Relaxed structures: MgSnO3

In MgSnO3, every Mg atom was replaced by Mn, Co or Zn. Each began in the structure of MgSnO3, and the atoms and the lattice relaxed within its symmetry.

MgSnO3 (R-3), relaxed in r2SCAN+rVV10 (our DFT code):
{"group": "R-3", "cell": {"a": 5.254, "c": 14.046}, "sites": [["Mg", "6c", 0, 0, 0.1435], ["O", "18f", 0.005, 0.3027, 0.2511], ["Sn", "6c", 0, 0, 0.3526]]}

MgSnO3 (R-3), relaxed in LDA (SIESTA):
{"group": "R-3", "cell": {"a": 5.282, "c": 13.946}, "sites": [["Mg", "6c", 0, 0, 0.1427], ["O", "18f", 0.0034, 0.2991, 0.25], ["Sn", "6c", 0, 0, 0.355]]}

MnSnO3 (R-3), spin-polarized, not the ground state, relaxed in HSE06 (our DFT code):
{"group": "R-3", "cell": {"a": 5.362, "c": 14.509}, "sites": [["Mn", "6c", 0, 0, 0.1367], ["O", "18f", 0.0175, 0.7081, 0.2544], ["Sn", "6c", 0, 0, 0.3483]]}

CoSnO3 (R-3), spin-polarized, relaxed in r2SCAN+rVV10 (our DFT code):
{"group": "R-3", "cell": {"a": 5.287, "c": 13.927}, "sites": [["Co", "6c", 0, 0, 0.1402], ["O", "18f", 0.0058, 0.3034, 0.2511], ["Sn", "6c", 0, 0, 0.3527]]}

ZnSnO3 (R-3), relaxed in LDA (SIESTA):
{"group": "R-3", "cell": {"a": 5.298, "c": 13.796}, "sites": [["O", "18f", 0.0035, 0.7033, 0.2497], ["Sn", "6c", 0, 0, 0.3541], ["Zn", "6c", 0, 0, 0.1351]]}

MnSnO3 (R-3), held on the lattice of MgSnO3, spin-polarized, relaxed in HSE06 (our DFT code):
{"group": "R-3", "cell": {"a": 5.256, "c": 14.104}, "sites": [["Mn", "6c", 0, 0, 0.1371], ["O", "18f", 0.0158, 0.7081, 0.2529], ["Sn", "6c", 0, 0, 0.3498]]}

MnSnO3 (R-3), held on the lattice of MgSnO3, spin-polarized, relaxed in PBEsol (our DFT code):
{"group": "R-3", "cell": {"a": 5.279, "c": 14.107}, "sites": [["Mn", "6c", 0, 0, 0.1366], ["O", "18f", 0.0116, 0.7061, 0.2514], ["Sn", "6c", 0, 0, 0.3507]]}

MnSnO3 (R-3), held on the lattice of MgSnO3, spin-polarized, relaxed in r2SCAN (our DFT code):
{"group": "R-3", "cell": {"a": 5.265, "c": 14.102}, "sites": [["Mn", "6c", 0, 0, 0.137], ["O", "18f", 0.0146, 0.3071, 0.2523], ["Sn", "6c", 0, 0, 0.3501]]}

MnSnO3 (R-3), held on the lattice of MgSnO3, spin-polarized, relaxed in r2SCAN+rVV10 (our DFT code):
{"group": "R-3", "cell": {"a": 5.254, "c": 14.046}, "sites": [["Mn", "6c", 0, 0, 0.1368], ["O", "18f", 0.0144, 0.3067, 0.252], ["Sn", "6c", 0, 0, 0.3504]]}
